LaTi5Al4 (P4/mmm)

LaTi5Al4 was modelled from LaSc5Al4 (P4/mmm) by replacing Sc by Ti.

PBEsol: plane-wave DFT (our DFT code), gave the structure
HSE06: hybrid DFT (our DFT code), at the PBEsol geometry
PET-OMat-S: machine-learned potential, relaxed for itself
mBEEF: meta-GGA DFT (VASP), at the PBEsol geometry

Computing times, on virtual CPUs of a shared AMD EPYC server
Method | k-points | One run
PBEsol (our DFT code) | 9×9×2 | 22 s on 1 CPU
mBEEF (VASP) | 9×9×2 | not given
r2SCAN (VASP) | 9×9×2 | not given
HSE06 (our DFT code) | 9×9×2 | 42 s on 4 CPUs
HISS (our DFT code) | 9×9×2 | 46 s on 4 CPUs
PET-OMat-S | n/a | under 1 s on 1 CPU
PBEsol+DMFT (w2dynamics) | 10×10×2 | not given
One run is the wall time to compute the 10-atom cell from scratch, at fixed geometry with those k-points, plus any analysis of its bands, orbitals and charges, which differs between methods. DMFT's k-points and times are for primitive cells, which can have fewer atoms, and one run covers its bands and all the iterations of its loop.

A machine-learned potential finds that this structure, once disturbed, distorts and gains at least 71 meV per atom. HSE06 tends to make a metal's bands too wide and its moments too large, so a GGA is often nearer to measurement. mBEEF is a meta-GGA that was fitted to molecules, solids and adsorption together. The density of states is a broadened average over interpolated bands, and can be 20% or more from the value at the Fermi level itself.

Tetragonal, P4/mmm (No. 123), with a = 3.320 Å, c = 15.853 Å
Al 2g (0, 0, 0.2271), 2g (0, 0, 0.4095)
Ti 1d (1/2, 1/2, 1/2), 2h (1/2, 1/2, 0.1372), 2h (1/2, 1/2, 0.3189)
La 1a (0, 0, 0)

Property | Method and value
Formation energy (eV/atom) | PBEsol gives −0.160, PET-OMat-S gives −0.156
Volume per atom (Å³) | PBEsol gives 17.47, PET-OMat-S gives 18.14
Density of states at E_F (states/eV per atom) | PBEsol gives 1.21, HSE06 gives 0.64, mBEEF gives 1.01
Highest phonon at Γ (cm⁻¹) | PBEsol gives 318, PET-OMat-S gives 305

It has no band gap in PBEsol, and the states at the Fermi level are mainly Ti d. It has none in HSE06 or HISS either. Dynamical mean-field theory (PBEsol+DMFT in w2dynamics; U = 3.7 eV and J = 0.57 eV on Ti d; no 4f states) describes the paramagnet at 600 K. Such results depend on U and J. The paramagnet is a Fermi liquid. It has a mass enhancement of 1.2 and no large unscreened d moment.

At 0 K, PBEsol finds it unstable against strain.